Relaxed structures: MoCrS4

The amount of As in MoCrS4 was varied, by putting it in place of one S atom (next to 3 Cr) in cells of 24 and 6 atoms. In each cell the atoms and the lattice relaxed.

As substituting for S (next to 3 Cr) in MoCrS4 (P-6m2), 25% As, spin-polarized, relaxed in rVV10:
6
Lattice="1.5808 -2.738 0 1.5808 2.738 0 0 0 12.7025" pbc="T T T"
As 1.581 0.913 1.607
S 1.581 -0.913 4.834
Mo 1.581 0.913 6.431
S 1.581 -0.913 8.024
S 1.581 0.913 11.091
Cr 1.581 -0.913 12.472
